Crystal record: CsRbLiInCl6 (R3m)

CsRbLiInCl6 was built from Cs2LiInCl6 (R-3m) by replacing 50% of the Cs by Rb in an ordered pattern.

Method
VASP relaxed the cell in r2SCAN, with PBE PAW potentials (Li_sv, Cl, Rb_sv, In_d, Cs_sv), a 520 eV cutoff, Gaussian smearing of 0.02 eV. That geometry also served for the hybrid HSE06@PBE (GPAW). A copy was also relaxed with PBEsol (VASP) and the machine-learned potential SevenNet-0.

Computing times, on virtual CPUs of a shared Intel Xeon server
Method | k-points | One run
r2SCAN (VASP) | 4×4×4 | not given
r2SCAN (GPAW) | 4×4×4 | 23 min on 8 CPUs
PBEsol (VASP) | 4×4×4 | not given
r2SCAN+D3(BJ) (GPAW) | 4×4×4 | 24 min on 8 CPUs
HSE06@PBE (GPAW) | 2×2×2 | 4.9 min on 6 CPUs
SevenNet-0 | n/a | under 1 s on 1 CPU
One run is the wall time to compute the 20-atom cell from scratch, at fixed geometry with those k-points, plus any analysis of its bands, orbitals and charges, which differs between methods.

Structure
Trigonal, R3m (No. 160, hexagonal axes), with a = 7.259 Å, c = 36.113 Å
Li 3a (0, 0, 0.4123), 3a (0, 0, 0.5879)
Cl 9b (0.1640, 0.3280, 0.0402), 9b (0.5026, 0.0053, 0.2929), 9b (0.0137, 0.5069, 0.1246), 9b (0.1725, 0.3449, 0.2085)
In 3a (0, 0, 0.9999), 3a (0, 0, 0.5002)
Cs 3a (0, 0, 0.8741), 3a (0, 0, 0.7099)
Rb 3a (0, 0, 0.1257), 3a (0, 0, 0.2915)

Stability
At 0 K, SevenNet-0 finds it unstable against strain.

Properties
Property | r2SCAN | HSE06@PBE | PBEsol | SevenNet-0
Band gap (eV) | 3.99 | 4.74 | 3.34 | n/a
Formation energy (eV/atom) | −1.933 | n/a | −1.703 | −1.722
Volume per atom (Å³) | 27.47 | n/a | 26.79 | 28.90
Harmonic-mean electron mass (m_e) | 0.825 | n/a | 0.698 | n/a
Harmonic-mean hole mass (m_e) | 1.64 | n/a | 1.53 | n/a

In r2SCAN the gap is direct; the valence edge is mainly Cl p; the conduction edge is mainly In s and Cl p.